Relaxed structures: Ba4ScNb3O12

One point defect at a time was put into Ba4ScNb3O12: Ba vacancy; O interstitial; B interstitial. The perfect cell has 40 atoms. Its lattice was held, and the atoms relaxed.

A neutral Ba vacancy in Ba4ScNb3O12 (Im-3m), 40-atom cell, relaxed in r2SCAN:
{"group": "R-3m", "cell": {"a": 11.625, "c": 14.237}, "sites": [["Ba", "3b", 0, 0, 0.5], ["Ba", "9d", 0, 0.5, 0.5], ["Ba", "9e", 0, 0.5, 0], ["Nb", "18h", 0.0045, 0.5023, 0.7491], ["O", "18f", 0, 0.2535, 0], ["O", "18g", 0, 0.2504, 0.5], ["O", "18h", 0.0864, 0.1728, 0.6631], ["O", "18h", 0.089, 0.178, 0.1686], ["Sc", "6c", 0, 0, 0.2473]]}

A neutral Ba vacancy in Ba4ScNb3O12 (Im-3m), 40-atom cell, relaxed in PBEsol:
{"group": "R-3m", "cell": {"a": 11.55, "c": 14.146}, "sites": [["Ba", "3b", 0, 0, 0.5], ["Ba", "9d", 0, 0.5, 0.5], ["Ba", "9e", 0, 0.5, 0], ["Nb", "18h", 0.004, 0.502, 0.7493], ["O", "18f", 0, 0.2536, 0], ["O", "18g", 0, 0.2502, 0.5], ["O", "18h", 0.0861, 0.1721, 0.6631], ["O", "18h", 0.0889, 0.1779, 0.1692], ["Sc", "6c", 0, 0, 0.2476]]}

A neutral O interstitial in Ba4ScNb3O12 (Im-3m), 40-atom cell, relaxed in r2SCAN:
41
Lattice="8.2199 0 0 0 0 -8.2199 0 8.2199 0" pbc="T T T"
Nb 4.077 4.127 -8.21
O 4.077 2.047 -8.121
O 4.077 6.207 -8.121
Nb 4.077 0.017 -7.86
Ba 1.914 2.196 -6.156
Ba 6.24 2.196 -6.156
O 4.077 4.127 -6.244
O 8.187 4.127 -6.158
Ba 1.914 6.058 -6.156
Ba 6.24 6.058 -6.156
O 2.992 0.017 -6.145
O 5.162 0.017 -6.145
O 8.187 0.017 -6.079
Nb 4.077 0.017 -4.34
O 4.077 2.003 -4.266
O 4.077 6.251 -4.266
Nb 8.187 0.017 -4.093
O 8.187 2.084 -4.074
O 1.955 4.127 -4.088
Sc 4.077 4.127 -4.126
O 6.199 4.127 -4.088
O 8.187 6.17 -4.074
O 1.941 0.017 -3.968
O 6.213 0.017 -3.968
Nb 8.187 4.127 -4.043
O 4.077 0.017 -2.323
O 8.187 0.017 -2.094
Ba 2.095 1.969 -2.05
Ba 6.059 1.969 -2.05
Ba 2.095 6.285 -2.05
Ba 6.059 6.285 -2.05
O 4.077 4.127 -1.983
O 8.187 4.127 -2.05
O 2.124 0.017 -0.211
O 6.03 0.017 -0.211
Nb 8.187 4.127 -0.055
Sc 8.187 0.017 -0.014
O 8.187 2.143 -0.013
O 2.028 4.127 -0.023
O 6.125 4.127 -0.023
O 8.187 6.111 -0.013

A neutral O interstitial in Ba4ScNb3O12 (Im-3m), 40-atom cell, relaxed in PBEsol:
41
Lattice="8.1671 0 0 0 0 -8.1671 0 8.1671 0" pbc="T T T"
Nb 4.051 4.1 -8.16
O 4.051 2.041 -8.071
O 4.051 6.16 -8.071
Nb 4.051 0.017 -7.844
O 4.051 4.1 -6.195
O 2.97 0.017 -6.112
O 5.132 0.017 -6.112
Ba 1.908 2.183 -6.117
Ba 6.194 2.183 -6.117
O 8.134 4.1 -6.119
Ba 1.908 6.018 -6.117
Ba 6.194 6.018 -6.117
O 8.134 0.017 -6.045
Nb 4.051 0.017 -4.317
O 4.051 1.992 -4.227
O 4.051 6.209 -4.227
Nb 8.134 0.017 -4.069
O 8.134 2.069 -4.051
O 1.947 4.1 -4.064
Sc 4.051 4.1 -4.095
O 6.155 4.1 -4.064
O 8.134 6.132 -4.051
Nb 8.134 4.1 -4.021
O 1.942 0.017 -3.941
O 6.159 0.017 -3.941
O 4.051 0.017 -2.254
O 8.134 0.017 -2.081
Ba 2.083 1.952 -2.039
Ba 6.019 1.952 -2.039
O 4.051 4.1 -1.977
O 8.134 4.1 -2.037
Ba 2.083 6.249 -2.039
Ba 6.019 6.249 -2.039
O 2.098 0.017 -0.215
O 6.003 0.017 -0.215
Nb 8.134 4.1 -0.051
Sc 8.134 0.017 -0.01
O 8.134 2.125 -0.009
O 2.015 4.1 -0.022
O 6.086 4.1 -0.022
O 8.134 6.075 -0.009

A neutral B interstitial in Ba4ScNb3O12 (Im-3m), 40-atom cell, relaxed in r2SCAN:
41
Lattice="8.2199 0 0 0 0 -8.2199 0 8.2199 0" pbc="T T T"
O 2.109 0.02 -8.197
O 6.072 0.02 -8.197
O 8.201 2.159 -8.21
O 4.091 4.16 -6.258
B 4.091 0.566 -6.166
Ba 1.958 2.178 -6.16
Ba 6.224 2.178 -6.16
O 8.201 4.157 -6.177
Ba 1.938 6.116 -6.176
Ba 6.243 6.116 -6.176
O 4.091 7.448 -6.243
O 8.201 0.006 -6.113
O 2.011 0.011 -4.113
Nb 4.091 0.017 -4.095
O 6.171 0.011 -4.113
Nb 8.201 0.038 -4.112
O 8.201 2.086 -4.115
Sc 4.091 4.134 -4.1
Nb 8.201 4.147 -4.09
O 1.957 4.152 -4.122
O 6.225 4.152 -4.122
O 8.201 6.198 -4.104
O 4.091 2.102 -3.888
O 4.091 6.236 -3.935
O 8.201 0.053 -2.107
Ba 2.071 2.085 -2.07
Ba 6.111 2.085 -2.07
O 8.201 4.144 -2.064
Ba 2.057 6.206 -2.083
Ba 6.125 6.206 -2.083
O 4.091 0.154 -2.048
O 4.091 4.182 -2.016
O 4.091 2.197 -0.174
O 4.091 6.14 -0.199
Nb 4.091 4.121 -0.051
Nb 4.091 8.19 -0.05
Sc 8.201 0.04 -0.005
Nb 8.201 4.145 -0.04
O 2.024 4.151 -0.028
O 6.157 4.151 -0.028
O 8.201 6.131 -0.016

A neutral B interstitial in Ba4ScNb3O12 (Im-3m), 40-atom cell, relaxed in PBEsol:
41
Lattice="8.1671 0 0 0 0 -8.1671 0 8.1671 0" pbc="T T T"
O 8.148 2.138 -8.154
O 2.091 0.015 -8.14
O 6.038 0.015 -8.14
O 4.064 4.118 -6.211
O 4.064 7.436 -6.169
O 8.148 0.003 -6.078
B 4.064 0.612 -6.131
Ba 1.933 2.171 -6.125
Ba 6.196 2.171 -6.125
O 8.148 4.137 -6.139
Ba 1.932 6.076 -6.139
Ba 6.197 6.076 -6.139
O 2.013 0.01 -4.099
Nb 4.064 0.013 -4.061
O 6.116 0.01 -4.099
Nb 8.148 0.035 -4.091
O 8.148 2.075 -4.096
O 1.953 4.124 -4.1
Sc 4.064 4.103 -4.077
O 6.176 4.124 -4.1
Nb 8.148 4.121 -4.068
O 8.148 6.157 -4.08
O 4.064 6.185 -3.902
O 4.064 2.087 -3.836
O 8.148 0.053 -2.099
Ba 2.059 2.074 -2.061
Ba 6.07 2.074 -2.061
O 8.148 4.116 -2.053
Ba 2.048 6.156 -2.069
Ba 6.081 6.156 -2.069
O 4.064 0.138 -2.04
O 4.064 4.165 -2.005
O 4.064 2.162 -0.189
O 4.064 6.104 -0.174
Nb 4.064 8.141 -0.052
Sc 8.148 0.038 -0.007
O 2.012 4.12 -0.027
Nb 4.064 4.089 -0.049
O 6.117 4.12 -0.027
Nb 8.148 4.119 -0.04
O 8.148 6.097 -0.016
